LaZrFe4Si4 (C2/m)

The starting structure is that of Fe2ZrSi2 (I4/mmm), with half of the Zr replaced by La in one ordered arrangement.

Method
VASP relaxed the cell in PBE, with PBE PAW potentials (Si, Fe, Zr_sv, La), a 450 eV cutoff, Gaussian smearing of 0.1 eV. That geometry also served for r2SCAN+rVV10 (VASP). A copy was also relaxed with the machine-learned potential SevenNet-0.

Computing times, on virtual CPUs of a shared server
Method | k-points | One run
PBE (VASP) | 8×8×4 | 2.1 min on 6 CPUs
r2SCAN+rVV10 (VASP) | 8×8×4 | 5.9 min on 8 CPUs
SevenNet-0 | n/a | under 1 s on 1 CPU
One run is the wall time to compute the 10-atom cell from scratch, at fixed geometry with those k-points, plus any analysis of its bands, orbitals and charges, which differs between methods.

The density of states is a broadened average over interpolated bands, and can be 20% or more from the value at the Fermi level itself. The properties listed below are for a state with no moment on Fe.

Structure
The crystal is monoclinic (C2/m). Its primitive cell in JSON:
{"lattice_angstrom": [[5.1311, -1.981, 0.0126], [5.1311, 1.981, 0.0126], [-3.05, 0.0, 7.3327]], "species": ["Si", "Si", "Si", "Si", "Fe", "Fe", "Fe", "Fe", "Zr", "La"], "fractional": [[0.6359, 0.6359, 0.8103], [0.3698, 0.3698, 0.6775], [0.6302, 0.6302, 0.3225], [0.3641, 0.3641, 0.1897], [0.751, 0.751, 0.6207], [0.2503, 0.2503, 0.8713], [0.7497, 0.7497, 0.1287], [0.249, 0.249, 0.3793], [0.0, 0.0, 0.5], [0.0, 0.0, 0.0]]}

Properties
Formation energy (eV/atom): PBE gives −0.603, SevenNet-0 gives −0.663
Volume per atom (Å³): PBE gives 14.92, SevenNet-0 gives 14.87
Bulk modulus (GPa): SevenNet-0 gives 155
Density of states at E_F (states/eV per atom): PBE gives 0.79, r2SCAN+rVV10 gives 0.71

It has no band gap in PBE, and the states at the Fermi level are mainly Fe d.

Stability
At 0 K, SevenNet-0 finds no imaginary vibration in a supercell of 80 atoms.